Relaxed structures: SrEu

Shear strain was applied to SrEu between [010] and [001]. The strain is the decrease of the right angle between them, in hundredths of a radian. Indices refer to the conventional cell of the ordered crystal (Cmmm). On the cubic axes of the simpler crystal in which Sr and Eu aren't told apart, [001] is of the type <110> and [010] is of the type <110>. Only the atoms relaxed in the strained cells.

SrEu (Cmmm), +1.5% shear strain between [010] and [001], spin-polarized, relaxed in PBEsol:
{"group": "C2/m", "cell": {"a": 6.359, "b": 4.434, "c": 6.377, "beta": 90.86}, "sites": [["Eu", "2d", 0, 0.5, 0.5], ["Sr", "2a", 0, 0, 0]]}

SrEu (Cmmm), +3% shear strain between [010] and [001], spin-polarized, relaxed in PBEsol:
{"group": "C2/m", "cell": {"a": 6.36, "b": 4.434, "c": 6.377, "beta": 91.72}, "sites": [["Eu", "2d", 0, 0.5, 0.5], ["Sr", "2a", 0, 0, 0]]}

SrEu (Cmmm), +4.5% shear strain between [010] and [001], spin-polarized, relaxed in PBEsol:
{"group": "C2/m", "cell": {"a": 6.361, "b": 4.434, "c": 6.378, "beta": 92.58}, "sites": [["Eu", "2d", 0, 0.5, 0.5], ["Sr", "2a", 0, 0, 0]]}
